Orthorhombic HfSnGe2O8 from first principles

The starting structure is that of SnO2 (P4_2/mnm), with 1/2 of the Sn replaced by Ge and 1/4 of the Sn replaced by Hf in one ordered arrangement.

The geometry is from r2SCAN (our DFT code, 500 eV cutoff) under symmetry constraints. Single-point runs followed with the hybrid HSE06 (our DFT code).

Computing times, on virtual CPUs of a shared AMD EPYC server
Method | k-points | One run
r2SCAN (our DFT code) | 6×6×6 | 94 s on 1 CPU
mBJ (VASP) | 6×6×6 | not given
TASK (VASP) | 6×6×6 | not given
HSE06 (our DFT code) | 3×3×3 | 58 s on 1 CPU
HSEsol (VASP) | 3×3×3 | not given
HSE06+BSE (VASP) | 6×6×6 | not given
One run is the wall time to compute the 12-atom cell from scratch, at fixed geometry with those k-points, plus any analysis of its bands, orbitals and charges, which differs between methods. The time of a method with +BSE in its name includes its semilocal bands and screening, but not the run whose gap it borrows.

For the thermal conductivity, force constants were fitted to randomly displaced supercells, with k-meshes of their own, for the phonons' Boltzmann equation with three-phonon, four-phonon and isotope scattering. The crystal is perfect, ordered and at its 0 K volume, and conduction and scattering by electrons are left out. With r2SCAN or PBEsol, half of about 90 measured crystals came within a fifth and nine in ten within a factor of 2, not counting the softest and most anharmonic, for which no value is given. Heat that tunnels between modes is added, by Wigner's formula. A random alloy can conduct several times less than an ordered one, and tens of times less if its masses differ widely. A learned potential lacks long-range dipole forces, and is typically 10 to 25% from DFT.

The crystal is orthorhombic (Imm2). Its primitive cell in extended XYZ format, in Å:
12
Lattice="-3.2519 3.2798 3.0549 3.2519 -3.2798 3.0549 3.2519 3.2798 -3.0549" pbc="T T T"
O 0 1.268 1.43
O 3.252 2.012 -1.625
O -1.273 3.28 2.931
O 1.273 3.28 2.931
O 0 1.25 4.706
O 3.252 2.03 1.651
O 2.013 0 3.173
O 1.238 3.28 0.118
Ge 0 3.28 1.507
Ge 0 0 6.084
Sn 0 0 3.074
Hf 3.252 0 1.513

At 0 K, r2SCAN finds no imaginary vibration at the zone centre.

Property | r2SCAN | HSE06
Band gap (eV) | 2.36 | 3.48
Formation energy (eV/atom) | −2.239 | n/a
Volume per atom (Å³) | 10.86 | n/a
Mean lattice thermal conductivity at 300 K (W/(m K)) | 9.1 | n/a

In r2SCAN the gap is direct; the valence edge is mainly O p; the conduction edge is mainly Ge s and O s. In VASP, PBEsol gives a mean lattice thermal conductivity at 300 K of 9.2 W/(m K) (while in our DFT code it gives 8.1 W/(m K)). Local-orbital PBEsol in the program SIESTA disagrees on the band gap, giving 1.45 eV. Excitons were added by the Bethe-Salpeter equation (HSE06+BSE, in VASP), on r2SCAN bands moved rigidly to the gap of HSE06. The equation's k-mesh and limited bands can put its refractive index 5% off, or 10% near the absorption edge. HSE06's gap is often 1 to 3 eV too narrow in a wide-gap crystal, and about 1 eV in a thin film, which puts the excitons too low by as much, and an index up to 15% too high. In HSE06+BSE, the mean refractive index at 589 nm is 2.06.